Relaxed structures: SrCaSn2O6

The Ca and Sr atoms of SrCaSn2O6 were arranged in different patterns on the sites that they share. All patterns used one cell of 20 atoms with 4 of these sites, and the atoms and the lattice relaxed.

SrCaSn2O6 (Pmma), Pmma order with 67% unlike pairs, unstable to distortion according to a learned potential, relaxed in LDA (VASP):
{"group": "Pmma", "cell": {"a": 7.916, "b": 5.626, "c": 5.654}, "sites": [["Ca", "2e", 0.25, 0, 0.0213], ["O", "2e", 0.25, 0, 0.6079], ["O", "2f", 0.25, 0.5, 0.912], ["O", "8l", 0.0562, 0.2457, 0.2464], ["Sn", "2b", 0, 0.5, 0], ["Sn", "2c", 0, 0, 0.5], ["Sr", "2f", 0.25, 0.5, 0.4884]]}

SrCaSn2O6 (Pmma), Pmma order with 33% unlike pairs, unstable to distortion according to a learned potential, relaxed in r2SCAN (VASP):
{"group": "Pmma", "cell": {"a": 5.689, "b": 7.999, "c": 5.705}, "sites": [["Ca", "2e", 0.25, 0, 0.2661], ["O", "2e", 0.25, 0, 0.8527], ["O", "2f", 0.25, 0.5, 0.6692], ["O", "4g", 0, 0.2958, 0], ["O", "4h", 0, 0.1927, 0.5], ["Sn", "4k", 0.25, 0.2462, 0.7519], ["Sr", "2f", 0.25, 0.5, 0.2381]]}

SrCaSn2O6 (Pmma), Pmma order with 33% unlike pairs, unstable to distortion according to a learned potential, relaxed in LDA (VASP):
{"group": "Pmma", "cell": {"a": 5.627, "b": 7.92, "c": 5.65}, "sites": [["Ca", "2e", 0.25, 0, 0.2696], ["O", "2e", 0.25, 0, 0.8603], ["O", "2f", 0.25, 0.5, 0.6641], ["O", "4g", 0, 0.3002, 0], ["O", "4h", 0, 0.188, 0.5], ["Sn", "4k", 0.25, 0.246, 0.7522], ["Sr", "2f", 0.25, 0.5, 0.2366]]}
